Relaxed structures: Al2PAs

The amount of Te in Al2PAs was varied, by putting it in place of one As atom in cells of 32 and 16 atoms. In each cell the atoms and the lattice relaxed.

Te substituting for As in Al2PAs (P-4m2), 12.5% Te, relaxed in r2SCAN (VASP):
32
Lattice="7.9325 0 0 0 -7.9292 0 -3.9663 -3.9646 -11.1394" pbc="T T T"
As -1.983 -7.929 -9.736
As 1.983 -7.929 -9.692
Te -1.983 -3.965 -9.69
As 1.983 -3.965 -9.673
Al 1.983 -9.903 -8.246
Al 1.983 -5.956 -8.246
Al -1.983 -9.717 -8.102
Al -1.983 -6.141 -8.102
P 0.027 -9.902 -6.887
P 3.939 -9.902 -6.887
P 0.027 -5.957 -6.887
P 3.939 -5.957 -6.887
Al 0.016 -3.965 -5.57
Al 3.95 -3.965 -5.57
Al 0 -7.929 -5.543
Al 3.966 -7.929 -5.543
P 5.949 -3.965 -4.26
P 1.983 -7.929 -4.205
P 5.949 -7.929 -4.222
P 1.983 -3.965 -4.223
Al 1.983 -5.94 -2.891
Al 5.949 -5.938 -2.917
Al 1.983 -1.989 -2.891
Al 5.949 -1.992 -2.917
As -0.009 -5.915 -1.469
As 3.975 -5.915 -1.469
As -0.009 -2.014 -1.469
As 3.975 -2.014 -1.469
Al 4.139 -7.929 -0.143
Al 7.759 -7.929 -0.143
Al 3.984 -3.965 -0.001
Al 7.915 -3.965 -0.001

Te substituting for As in Al2PAs (P-4m2), 12.5% Te, relaxed in PBEsol (VASP):
32
Lattice="7.9361 0 0 0 -7.9295 0 -3.9681 -3.9648 -11.1288" pbc="T T T"
As -1.984 -7.93 -9.725
As 1.984 -7.93 -9.681
Te -1.984 -3.965 -9.685
As 1.984 -3.965 -9.651
Al 1.984 -9.899 -8.231
Al 1.984 -5.96 -8.231
Al -1.984 -9.725 -8.093
Al -1.984 -6.134 -8.093
P 0.028 -9.903 -6.877
P 3.94 -9.903 -6.877
P 0.028 -5.956 -6.877
P 3.94 -5.956 -6.877
Al 0.014 -3.965 -5.563
Al 3.954 -3.965 -5.563
Al 0.001 -7.93 -5.537
Al 3.967 -7.93 -5.537
P 5.952 -3.965 -4.258
P 1.984 -7.93 -4.204
P 5.952 -7.93 -4.222
P 1.984 -3.965 -4.223
Al 1.984 -5.941 -2.894
Al 5.952 -5.938 -2.918
Al 1.984 -1.989 -2.894
Al 5.952 -1.992 -2.918
As -0.008 -5.913 -1.472
As 3.976 -5.913 -1.472
As -0.008 -2.017 -1.472
As 3.976 -2.017 -1.472
Al 4.147 -7.93 -0.144
Al 7.757 -7.93 -0.144
Al 3.986 -3.965 0
Al 7.918 -3.965 0

Te substituting for As in Al2PAs (P-4m2), 25% Te, relaxed in r2SCAN (VASP):
16
Lattice="-3.9737 3.9624 0 3.9737 3.9624 0 0 -3.9624 -11.2878" pbc="T T T"
As 1.987 0 -9.876
Te -1.987 0 -9.784
Al 1.987 1.746 -8.186
Al -1.987 2.216 -8.186
P 0 -1.981 -6.954
P 0 1.981 -6.954
Al 0.007 0 -5.622
Al -0.007 3.962 -5.622
P -1.987 3.962 -4.288
P 1.987 3.962 -4.286
Al -1.987 1.986 -2.968
Al 1.987 1.977 -2.968
As 0 1.981 -1.522
As 0 5.944 -1.522
Al 0.12 3.962 -0.138
Al 3.854 3.962 -0.138

Te substituting for As in Al2PAs (P-4m2), 25% Te, relaxed in PBEsol (VASP):
16
Lattice="-3.9728 3.9632 0 3.9728 3.9632 0 0 -3.9632 -11.2791" pbc="T T T"
As 1.986 0 -9.867
Te -1.986 0 -9.767
Al 1.986 1.748 -8.178
Al -1.986 2.215 -8.178
P 0 -1.982 -6.945
P 0 1.982 -6.945
Al 0.009 0 -5.617
Al -0.009 3.963 -5.617
P -1.986 3.963 -4.285
P 1.986 3.963 -4.289
Al -1.986 1.983 -2.971
Al 1.986 1.981 -2.971
As 0 1.982 -1.525
As 0 5.945 -1.525
Al 0.116 3.963 -0.137
Al 3.857 3.963 -0.137

Te substituting for As in Al2PAs (P-4m2), 25% Te, relaxed in LDA (GPAW):
16
Lattice="-3.9445 3.9351 0 3.9445 3.9351 0 0 -3.9351 -11.1953" pbc="T T T"
As 1.972 0 -9.788
Te -1.972 0 -9.703
Al 1.972 1.749 -8.126
Al -1.972 2.186 -8.126
P 0 -1.968 -6.896
P 0 1.968 -6.896
Al 0.006 0 -5.574
Al -0.006 3.935 -5.574
P -1.972 3.935 -4.255
P 1.972 3.935 -4.251
Al -1.972 1.971 -2.944
Al 1.972 1.964 -2.944
As 0 1.968 -1.51
As 0 5.903 -1.51
Al 0.12 3.935 -0.135
Al 3.825 3.935 -0.135
